Relaxed structures: Li3NbO4

In Li3NbO4, one Nb atom in 4 was replaced by V, Ge or Sn. All runs used one cell of 32 atoms, in which the atoms and the lattice relaxed.

V substituting for Nb in Li3NbO4 (I-43m), 1 in 4, relaxed in r2SCAN (VASP):
{"group": "R3m", "cell": {"a": 11.793, "c": 7.166}, "sites": [["Li", "9b", 0.0898, 0.1796, 0.426], ["Li", "9b", 0.1707, 0.3413, 0.0978], ["Li", "18c", 0.0822, 0.4076, 0.4076], ["Nb", "9b", 0.1864, 0.0932, 0.0899], ["O", "3a", 0, 0, 0.2307], ["O", "9b", 0.0749, 0.1499, 0.9191], ["O", "9b", 0.1509, 0.0754, 0.6009], ["O", "9b", 0.1704, 0.3409, 0.5862], ["O", "18c", 0.0909, 0.4226, 0.9085], ["V", "3a", 0, 0, 0.7129]]}

V substituting for Nb in Li3NbO4 (I-43m), 1 in 4, relaxed in PBEsol (VASP):
{"group": "R3m", "cell": {"a": 11.786, "c": 7.159}, "sites": [["Li", "9b", 0.0895, 0.179, 0.425], ["Li", "9b", 0.1706, 0.3413, 0.0969], ["Li", "18c", 0.0816, 0.4082, 0.4075], ["Nb", "9b", 0.1857, 0.0928, 0.0897], ["O", "3a", 0, 0, 0.2313], ["O", "9b", 0.0748, 0.1497, 0.92], ["O", "9b", 0.1509, 0.0755, 0.6018], ["O", "9b", 0.1705, 0.341, 0.5864], ["O", "18c", 0.0911, 0.4229, 0.9085], ["V", "3a", 0, 0, 0.7131]]}

Ge substituting for Nb in Li3NbO4 (I-43m), 1 in 4, spin-polarized, relaxed in r2SCAN (VASP):
{"group": "R3m", "cell": {"a": 11.796, "c": 7.203}, "sites": [["Ge", "3a", 0, 0, 0.7361], ["Li", "9b", 0.0885, 0.177, 0.4318], ["Li", "9b", 0.1749, 0.3497, 0.1055], ["Li", "18c", 0.0848, 0.4101, 0.4041], ["Nb", "9b", 0.1877, 0.0939, 0.0921], ["O", "3a", 0, 0, 0.2248], ["O", "9b", 0.074, 0.1481, 0.9144], ["O", "9b", 0.1525, 0.0763, 0.597], ["O", "9b", 0.1713, 0.3426, 0.5844], ["O", "18c", 0.0903, 0.4226, 0.9065]]}

Ge substituting for Nb in Li3NbO4 (I-43m), 1 in 4, spin-polarized, relaxed in PBEsol (VASP):
{"group": "R3m", "cell": {"a": 11.786, "c": 7.202}, "sites": [["Ge", "3a", 0, 0, 0.7351], ["Li", "9b", 0.0879, 0.1757, 0.432], ["Li", "9b", 0.1748, 0.3496, 0.1054], ["Li", "18c", 0.0848, 0.4102, 0.4031], ["Nb", "9b", 0.187, 0.0935, 0.092], ["O", "3a", 0, 0, 0.2251], ["O", "9b", 0.0741, 0.1483, 0.9162], ["O", "9b", 0.1533, 0.0767, 0.5973], ["O", "9b", 0.1713, 0.3427, 0.5846], ["O", "18c", 0.0905, 0.423, 0.9065]]}

Sn substituting for Nb in Li3NbO4 (I-43m), 1 in 4, spin-polarized, relaxed in r2SCAN (VASP):
{"group": "R3m", "cell": {"a": 11.879, "c": 7.327}, "sites": [["Li", "9b", 0.0896, 0.1792, 0.4305], ["Li", "9b", 0.1717, 0.3434, 0.0995], ["Li", "18c", 0.0822, 0.4032, 0.3991], ["Nb", "9b", 0.1886, 0.0943, 0.0965], ["O", "3a", 0, 0, 0.2257], ["O", "9b", 0.0769, 0.1539, 0.9292], ["O", "9b", 0.1651, 0.0826, 0.5879], ["O", "9b", 0.172, 0.344, 0.5877], ["O", "18c", 0.0909, 0.422, 0.9082], ["Sn", "3a", 0, 0, 0.7364]]}

Sn substituting for Nb in Li3NbO4 (I-43m), 1 in 4, spin-polarized, relaxed in PBEsol (VASP):
{"group": "R3m", "cell": {"a": 11.878, "c": 7.319}, "sites": [["Li", "9b", 0.0891, 0.1782, 0.4297], ["Li", "9b", 0.1715, 0.343, 0.0994], ["Li", "18c", 0.0824, 0.4039, 0.3993], ["Nb", "9b", 0.1881, 0.094, 0.0963], ["O", "3a", 0, 0, 0.2257], ["O", "9b", 0.0769, 0.1537, 0.9304], ["O", "9b", 0.1659, 0.0829, 0.5874], ["O", "9b", 0.1721, 0.3443, 0.5881], ["O", "18c", 0.0912, 0.4224, 0.9083], ["Sn", "3a", 0, 0, 0.7348]]}
